Relaxed structures: MgB2

Superlattices of MgB2 and AlB2 were built with (0001) interfaces. Each has n planes of Mg and then n of Al, and n was varied. Each stands free: its atoms and lattice relaxed, so the two kinds of layer share one in-plane lattice. The two pure crystals are given unstrained, in the same structure.

MgB2 (P6/mmm), relaxed in optB88-vdW (CP2K):
{"group": "P6/mmm", "cell": {"a": 3.088, "c": 3.538}, "sites": [["B", "2d", "1/3", "2/3", 0.5], ["Mg", "1a", 0, 0, 0]]}

MgAlB4 (P6/mmm), 1 + 1 superlattice, relaxed in PBEsol (our DFT code):
{"group": "P6/mmm", "cell": {"a": 3.029, "c": 6.7}, "sites": [["Al", "1a", 0, 0, 0], ["B", "4h", "1/3", "2/3", 0.2339], ["Mg", "1b", 0, 0, 0.5]]}

MgAlB4 (P6/mmm), 1 + 1 superlattice, relaxed in LDA (VASP):
{"group": "P6/mmm", "cell": {"a": 3.008, "c": 6.638}, "sites": [["Al", "1a", 0, 0, 0], ["B", "4h", "1/3", "2/3", 0.2345], ["Mg", "1b", 0, 0, 0.5]]}

MgAlB4 (P6/mmm), 1 + 1 superlattice, relaxed in r2SCAN-L (VASP):
{"group": "P6/mmm", "cell": {"a": 3.024, "c": 6.685}, "sites": [["Al", "1a", 0, 0, 0], ["B", "4h", "1/3", "2/3", 0.2345], ["Mg", "1b", 0, 0, 0.5]]}

MgAlB4 (P6/mmm), 1 + 1 superlattice, relaxed in optB88-vdW (CP2K):
{"group": "P6/mmm", "cell": {"a": 3.042, "c": 6.773}, "sites": [["Al", "1a", 0, 0, 0], ["B", "4h", "1/3", "2/3", 0.2329], ["Mg", "1b", 0, 0, 0.5]]}

MgAlB4 (P6/mmm), 2 + 2 superlattice, relaxed in PBEsol (our DFT code):
{"group": "P6/mmm", "cell": {"a": 3.028, "c": 13.446}, "sites": [["Al", "2e", 0, 0, 0.124], ["B", "2c", "1/3", "2/3", 0], ["B", "2d", "1/3", "2/3", 0.5], ["B", "4h", "1/3", "2/3", 0.2373], ["Mg", "2e", 0, 0, 0.3725]]}

MgAlB4 (P6/mmm), 2 + 2 superlattice, relaxed in LDA (VASP):
{"group": "P6/mmm", "cell": {"a": 3.007, "c": 13.323}, "sites": [["Al", "2e", 0, 0, 0.1243], ["B", "2c", "1/3", "2/3", 0], ["B", "2d", "1/3", "2/3", 0.5], ["B", "4h", "1/3", "2/3", 0.2378], ["Mg", "2e", 0, 0, 0.3728]]}

MgAlB4 (P6/mmm), 2 + 2 superlattice, relaxed in r2SCAN-L (VASP):
{"group": "P6/mmm", "cell": {"a": 3.024, "c": 13.414}, "sites": [["Al", "2e", 0, 0, 0.1246], ["B", "2c", "1/3", "2/3", 0], ["B", "2d", "1/3", "2/3", 0.5], ["B", "4h", "1/3", "2/3", 0.2379], ["Mg", "2e", 0, 0, 0.3735]]}

AlB2 (P6/mmm), relaxed in r2SCAN-L (VASP):
{"group": "P6/mmm", "cell": {"a": 2.991, "c": 3.254}, "sites": [["Al", "1a", 0, 0, 0], ["B", "2d", "1/3", "2/3", 0.5]]}
